Relaxed structures: VPd9Sn2

In VPd9Sn2, one Sn atom in 4 was replaced by Si or In. All runs used one cell of 24 atoms, in which the atoms and the lattice relaxed.

VPd9Sn2 (P4/mmm), spin-polarized, relaxed in r2SCAN:
{"group": "P4/mmm", "cell": {"a": 3.961, "c": 11.868}, "sites": [["Pd", "1c", 0.5, 0.5, 0], ["Pd", "2e", 0, 0.5, 0.5], ["Pd", "2h", 0.5, 0.5, 0.3299], ["Pd", "4i", 0, 0.5, 0.1581], ["Sn", "2g", 0, 0, 0.3298], ["V", "1a", 0, 0, 0]]}

VPd9Sn2 (P4/mmm), spin-polarized, relaxed in PBEsol:
{"group": "P4/mmm", "cell": {"a": 3.926, "c": 11.792}, "sites": [["Pd", "1c", 0.5, 0.5, 0], ["Pd", "2e", 0, 0.5, 0.5], ["Pd", "2h", 0.5, 0.5, 0.3287], ["Pd", "4i", 0, 0.5, 0.1561], ["Sn", "2g", 0, 0, 0.33], ["V", "1a", 0, 0, 0]]}

VPd9Sn2 (P4/mmm), spin-polarized, relaxed in r2SCAN+D3(BJ)-ATM:
{"group": "P4/mmm", "cell": {"a": 3.95, "c": 11.832}, "sites": [["Pd", "1c", 0.5, 0.5, 0], ["Pd", "2e", 0, 0.5, 0.5], ["Pd", "2h", 0.5, 0.5, 0.3299], ["Pd", "4i", 0, 0.5, 0.1582], ["Sn", "2g", 0, 0, 0.3298], ["V", "1a", 0, 0, 0]]}

VPd9Sn2 (P4/mmm), spin-polarized, relaxed in HSE06 (doubtful):
{"group": "P4/mmm", "cell": {"a": 3.977, "c": 11.833}, "sites": [["Pd", "1c", 0.5, 0.5, 0], ["Pd", "2e", 0, 0.5, 0.5], ["Pd", "2h", 0.5, 0.5, 0.331], ["Pd", "4i", 0, 0.5, 0.1607], ["Sn", "2g", 0, 0, 0.3303], ["V", "1a", 0, 0, 0]]}

Si substituting for Sn in VPd9Sn2 (P4/mmm), 1 in 4, spin-polarized, relaxed in r2SCAN:
{"group": "I4mm", "cell": {"a": 5.572, "c": 23.558}, "sites": [["Pd", "4b", 0, 0.5, 0.001], ["Pd", "4b", 0, 0.5, 0.1644], ["Pd", "4b", 0, 0.5, 0.3334], ["Pd", "8c", 0.2454, 0.2454, 0.0813], ["Pd", "8c", 0.2464, 0.2464, 0.2468], ["Pd", "8c", 0.2499, 0.2499, 0.4209], ["Si", "2a", 0, 0, 0.1709], ["Sn", "2a", 0, 0, 0.3349], ["Sn", "2a", 0, 0, 0.6637], ["Sn", "2a", 0, 0, 0.834], ["V", "2a", 0, 0, 0.0002], ["V", "2a", 0, 0, 0.5028]]}

Si substituting for Sn in VPd9Sn2 (P4/mmm), 1 in 4, spin-polarized, relaxed in PBEsol:
{"group": "I4mm", "cell": {"a": 5.521, "c": 23.4}, "sites": [["Pd", "4b", 0, 0.5, 0.0011], ["Pd", "4b", 0, 0.5, 0.164], ["Pd", "4b", 0, 0.5, 0.3342], ["Pd", "8c", 0.2458, 0.2458, 0.0804], ["Pd", "8c", 0.2464, 0.2464, 0.247], ["Pd", "8c", 0.25, 0.25, 0.922], ["Si", "2a", 0, 0, 0.1692], ["Sn", "2a", 0, 0, 0.3347], ["Sn", "2a", 0, 0, 0.6641], ["Sn", "2a", 0, 0, 0.8336], ["V", "2a", 0, 0, 0.0005], ["V", "2a", 0, 0, 0.502]]}

Si substituting for Sn in VPd9Sn2 (P4/mmm), 1 in 4, spin-polarized, relaxed in r2SCAN+D3(BJ)-ATM:
{"group": "I4mm", "cell": {"a": 5.555, "c": 23.479}, "sites": [["Pd", "4b", 0, 0.5, 0.0011], ["Pd", "4b", 0, 0.5, 0.1645], ["Pd", "4b", 0, 0.5, 0.3335], ["Pd", "8c", 0.2453, 0.2453, 0.0815], ["Pd", "8c", 0.2463, 0.2463, 0.2469], ["Pd", "8c", 0.2499, 0.2499, 0.4209], ["Si", "2a", 0, 0, 0.1698], ["Sn", "2a", 0, 0, 0.3347], ["Sn", "2a", 0, 0, 0.6638], ["Sn", "2a", 0, 0, 0.8338], ["V", "2a", 0, 0, 0.0002], ["V", "2a", 0, 0, 0.5026]]}

Si substituting for Sn in VPd9Sn2 (P4/mmm), 1 in 4, spin-polarized, relaxed in HSE06 (doubtful):
{"group": "I4mm", "cell": {"a": 5.593, "c": 23.488}, "sites": [["Pd", "4b", 0, 0.5, 0.0009], ["Pd", "4b", 0, 0.5, 0.1648], ["Pd", "4b", 0, 0.5, 0.3327], ["Pd", "8c", 0.2451, 0.2451, 0.0825], ["Pd", "8c", 0.2464, 0.2464, 0.2467], ["Pd", "8c", 0.2498, 0.2498, 0.4195], ["Si", "2a", 0, 0, 0.1727], ["Sn", "2a", 0, 0, 0.3346], ["Sn", "2a", 0, 0, 0.6635], ["Sn", "2a", 0, 0, 0.8342], ["V", "2a", 0, 0, 0.0001], ["V", "2a", 0, 0, 0.5035]]}

In substituting for Sn in VPd9Sn2 (P4/mmm), 1 in 4, spin-polarized, relaxed in r2SCAN:
{"group": "I4mm", "cell": {"a": 5.595, "c": 23.774}, "sites": [["In", "2a", 0, 0, 0.1647], ["Pd", "4b", 0, 0.5, 0.165], ["Pd", "4b", 0, 0.5, 0.3356], ["Pd", "4b", 0, 0.5, 0.4999], ["Pd", "8c", 0.2497, 0.2497, 0.5787], ["Pd", "8c", 0.2498, 0.2498, 0.921], ["Pd", "8c", 0.2499, 0.2499, 0.7503], ["Sn", "2a", 0, 0, 0.3343], ["Sn", "2a", 0, 0, 0.6654], ["Sn", "2a", 0, 0, 0.8341], ["V", "2a", 0, 0, 0.0005], ["V", "2a", 0, 0, 0.5004]]}

In substituting for Sn in VPd9Sn2 (P4/mmm), 1 in 4, spin-polarized, relaxed in PBEsol:
{"group": "I4mm", "cell": {"a": 5.549, "c": 23.579}, "sites": [["In", "2a", 0, 0, 0.1647], ["Pd", "4b", 0, 0.5, 0.1644], ["Pd", "4b", 0, 0.5, 0.3361], ["Pd", "4b", 0, 0.5, 0.4999], ["Pd", "8c", 0.2497, 0.2497, 0.5776], ["Pd", "8c", 0.2498, 0.2498, 0.9221], ["Pd", "8c", 0.2499, 0.2499, 0.7502], ["Sn", "2a", 0, 0, 0.3343], ["Sn", "2a", 0, 0, 0.6654], ["Sn", "2a", 0, 0, 0.8342], ["V", "2a", 0, 0, 0.0006], ["V", "2a", 0, 0, 0.5005]]}

In substituting for Sn in VPd9Sn2 (P4/mmm), 1 in 4, spin-polarized, relaxed in r2SCAN+D3(BJ)-ATM:
{"group": "I4mm", "cell": {"a": 5.578, "c": 23.699}, "sites": [["In", "2a", 0, 0, 0.1648], ["Pd", "4b", 0, 0.5, 0.165], ["Pd", "4b", 0, 0.5, 0.3356], ["Pd", "4b", 0, 0.5, 0.4999], ["Pd", "8c", 0.2497, 0.2497, 0.5787], ["Pd", "8c", 0.2498, 0.2498, 0.921], ["Pd", "8c", 0.2499, 0.2499, 0.7503], ["Sn", "2a", 0, 0, 0.3343], ["Sn", "2a", 0, 0, 0.6653], ["Sn", "2a", 0, 0, 0.8342], ["V", "2a", 0, 0, 0.0005], ["V", "2a", 0, 0, 0.5004]]}

In substituting for Sn in VPd9Sn2 (P4/mmm), 1 in 4, spin-polarized, relaxed in HSE06 (doubtful):
{"group": "I4mm", "cell": {"a": 5.62, "c": 23.708}, "sites": [["In", "2a", 0, 0, 0.1653], ["Pd", "4b", 0, 0.5, 0.1655], ["Pd", "4b", 0, 0.5, 0.3351], ["Pd", "4b", 0, 0.5, 0.4997], ["Pd", "8c", 0.2495, 0.2495, 0.5799], ["Pd", "8c", 0.2496, 0.2496, 0.7505], ["Pd", "8c", 0.2497, 0.2497, 0.9196], ["Sn", "2a", 0, 0, 0.3341], ["Sn", "2a", 0, 0, 0.6656], ["Sn", "2a", 0, 0, 0.8339], ["V", "2a", 0, 0, 0.0004], ["V", "2a", 0, 0, 0.5004]]}
